Computed properties of MnFeTi3O8 (Cm)

MnFeTi3O8 was derived from Cu2Ti3O8 (C2/m) by replacing Cu by Fe, then replacing 50% of the Fe by Mn in an ordered pattern.

Method
Structure relaxed by r2SCAN in the program VASP. Also run on that structure: the hybrid HSE06 (VASP). Relaxed separately: PBEsol (Quantum ESPRESSO).

Computing times, on virtual CPUs of a shared Intel Xeon server
Method | k-points | One run
r2SCAN (VASP) | 6×6×6 | not given
r2SCAN (GPAW) | 6×6×6 | 45 min on 8 CPUs
PBEsol (Quantum ESPRESSO) | 6×6×6 | not given
HSE06 (VASP) | 4×4×4 | not given
PBEsol+DMFT (w2dynamics) | 8×6×6 | not given
One run is the wall time to compute the 13-atom cell from scratch, at fixed geometry with those k-points, plus any analysis of its bands, orbitals and charges, which differs between methods. DMFT's k-points and times are for primitive cells, which can have fewer atoms, and one run covers its bands and all the iterations of its loop.

The cell's proportions changed by 41% as it relaxed. The formation energy's elemental references include antiferromagnetic fcc Mn. Bulk MnFeTi3O8 was computed with parallel spins. At its relaxed geometry under PBEsol, one antiparallel start ends about 40 meV per magnetic atom lower, so the moment, gap and stability given are not the ground state's.

Structure
data_MnFeTi3O8
_symmetry_space_group_name_H-M 'Cm'
_symmetry_Int_Tables_number 8
_cell_length_a 10.468
_cell_length_b 5.959
_cell_length_c 4.974
_cell_angle_alpha 90
_cell_angle_beta 111.83
_cell_angle_gamma 90
loop_
_atom_site_label
_atom_site_fract_x
_atom_site_fract_y
_atom_site_fract_z
O1 0.1065 0 0.4191
O2 0.8943 0 0.5828
O3 0.3956 0 0.5732
O4 0.605 0 0.4186
O5 0.1136 0.2288 0.912
O6 0.3846 0.2773 0.0955
Ti1 0.998 0 0.9975
Ti2 0.0016 0.2672 0.5002
Mn1 0.2804 0 0.8433
Fe1 0.7208 0 0.1501

Properties
Property | r2SCAN | HSE06 | PBEsol
Band gap (eV) | 0.11 | 1.78 | 0.00
Formation energy (eV/atom) | −2.815 | n/a | −2.495
Spin moment per atom (μB) | 0.69 | 0.69 | 0.69
Volume per atom (Å³) | 11.08 | n/a | 10.79

The r2SCAN gap is so narrow that the bands may be crossed or inverted. Dynamical mean-field theory (PBEsol+DMFT in w2dynamics; U = 7.2 eV and J = 0.82 eV on Fe d; U = 6.8 eV and J = 0.76 eV on Mn d; U = 4.6 eV and J = 0.57 eV on Ti d; a static U of 8 eV on O p) describes the paramagnet at 600 K. Such results depend on U and J, and a gap is typically 0.6 eV off. The paramagnet is an insulator, whose states are 95% Ti and Mn and Fe d just below the gap and 88% just above. It has a gap of about 1.8 eV and unscreened d moments of up to 4.8 μB.

Stability
At 0 K, the machine-learned potential MACE-MPA-0 finds no imaginary vibration in a supercell of 26 atoms.